Computed properties of In4SbP3 (Pm-3m)

This crystal was built from InAs (Fm-3m) by replacing 25% of the As by Sb in an ordered pattern, then replacing As by P.

How was it computed?
Our DFT code relaxed the cell in r2SCAN, with our DFT code's soft PAW datasets, plane waves to 500 eV, Gaussian smearing of 0.1 eV. That geometry also served for the hybrid HSE06 (our DFT code). A copy was also relaxed with PBEsol (our DFT code) and the machine-learned potential PET-OMAD-S.

Computing times, on virtual CPUs of a shared AMD EPYC server
Method | k-points | One run
r2SCAN (our DFT code) | 6×6×6 | 27 s on 1 CPU
r2SCAN (VASP) | 6×6×6 | not given
PBEsol (our DFT code) | 6×6×6 | 17 s on 1 CPU
LAK (VASP) | 6×6×6 | not given
SCAN+rVV10 (VASP) | 6×6×6 | not given
HSE06 (our DFT code) | 5×5×5 | 56 s on 2 CPUs
HISS (our DFT code) | 5×5×5 | 55 s on 2 CPUs
PET-OMAD-S | n/a | under 1 s on 1 CPU
One run is the wall time to compute the 8-atom cell from scratch, at fixed geometry with those k-points, plus any analysis of its bands, orbitals and charges, which differs between methods.

A machine-learned potential finds that this structure, once disturbed, distorts and gains at least 69 meV per atom. The formation energy's elemental references include orthorhombic P. HSE06 tends to make a metal's bands too wide and its moments too large, so a GGA is often nearer to measurement. The density of states is a broadened average over interpolated bands, and can be 20% or more from the value at the Fermi level itself. A review of the runs doubts the density of states from HSE06 (our DFT code) and HISS (our DFT code), as the k-mesh, or the interpolation on it, may be too coarse.

Where are the atoms?
The crystal is cubic (Pm-3m). Its primitive cell in fractional coordinates:
a, b, c = 5.671, 5.671, 5.671 Å; α, β, γ = 90°, 90°, 90°
Sb 0.5 0.5 0.5
P 0.5 0 0
P 0 0.5 0
P 0 0 0.5
In 0 0 0
In 0 0.5 0.5
In 0.5 0 0.5
In 0.5 0.5 0

What does the calculation predict?
Property | r2SCAN | HSE06 | PBEsol | PET-OMAD-S
Formation energy (eV/atom) | −0.002 | n/a | 0.060 | 0.064
Volume per atom (Å³) | 22.79 | n/a | 22.30 | 22.36
Bulk modulus (GPa) | n/a | n/a | 74 | 72
Density of states at E_F (states/eV per atom) | 0.56 | 0.35 | 0.57 | n/a
Highest phonon at Γ (cm⁻¹) | n/a | n/a | n/a | 218

It has no band gap in r2SCAN. It has none in HSE06 or HISS either. The tight-binding model GFN1-xTB disagrees on the bulk modulus, giving 109 GPa.

What is known of its stability?
At 0 K, local-orbital PBEsol in the program CP2K finds a vibration that is very soft or unstable.